Computed properties of Hf5Zr3C2N6 (Pm)

Hf5Zr3C2N6 was built from Hf4CN3 (R-3m) by replacing 37.5% of the Hf by Zr in an ordered pattern.

The geometry is from r2SCAN (VASP, 520 eV cutoff) under symmetry constraints. Values from the machine-learned potential PET-OMAD-S follow a separate relaxation.

Computing times, on virtual CPUs of a shared Intel Xeon server
Method | k-points | One run
r2SCAN (VASP) | 9×6×3 | 2.7 min on 8 CPUs
revTPSS (VASP) | 9×6×3 | 6.9 min on 4 CPUs
PET-OMAD-S | n/a | under 1 s on 1 CPU
One run is the wall time to compute the 16-atom cell from scratch, at fixed geometry with those k-points, plus any analysis of its bands, orbitals and charges, which differs between methods.

The formation energy's elemental references include diamond-cubic C. The density of states is a broadened average over interpolated bands, and can be 20% or more from the value at the Fermi level itself.

The crystal is monoclinic (Pm). Its primitive cell in fractional coordinates:
a, b, c = 3.235, 5.606, 10.718 Å; α, β, γ = 79.92°, 90°, 90°
C 0 0.9995 0.0004
C 0.5 0.5 0.0007
N 0 0.2432 0.2563
N 0.5 0.7515 0.258
N 0 0.5085 0.4977
N 0.5 0.9937 0.4962
N 0.5 0.2525 0.7456
N 0 0.751 0.745
Hf 0.5 0.3725 0.3787
Hf 0 0.875 0.3769
Hf 0.5 0.6246 0.6231
Hf 0.5 0.875 0.8762
Hf 0.5 0.1257 0.1233
Zr 0 0.1282 0.621
Zr 0 0.3743 0.8762
Zr 0 0.6247 0.1247

Property | Method and value
Formation energy (eV/atom) | r2SCAN gives −1.807, PET-OMAD-S gives −1.746
Volume per atom (Å³) | r2SCAN gives 11.96, PET-OMAD-S gives 11.75
Bulk modulus (GPa) | PET-OMAD-S gives 246
Density of states within 0.4 eV of E_F (states/eV per atom) | r2SCAN gives 0.26

It has no band gap in r2SCAN, and the states at the Fermi level are mainly Hf d and Zr d.

At 0 K, PET-OMAD-S finds no imaginary vibration in a supercell of 32 atoms. Its r2SCAN energy of mixing from Hf4CN3 and Zr4CN3 in the R-3m structure is +4 meV/atom.